Relaxed structures: TiWO5

In TiWO5, every Ti atom was replaced by V or Sn. Each began in the structure of TiWO5, and the atoms and the lattice relaxed within its symmetry.

VWO5 (I4mm), unstable to distortion according to a learned potential, relaxed in r2SCAN (VASP):
{"group": "I4mm", "cell": {"a": 5.095, "c": 8.927}, "sites": [["O", "2a", 0, 0, 0.9972], ["O", "8c", 0.2478, 0.2478, 0.7514], ["V", "2a", 0, 0, 0.7964], ["W", "2a", 0, 0, 0.2008]]}

SnWO5 (I4mm), held on the lattice of TiWO5, relaxed in r2SCAN (VASP):
{"group": "I4mm", "cell": {"a": 5.145, "c": 9.217}, "sites": [["O", "2a", 0, 0, 0.0061], ["O", "8c", 0.2422, 0.2422, 0.25], ["Sn", "2a", 0, 0, 0.7951], ["W", "2a", 0, 0, 0.199]]}
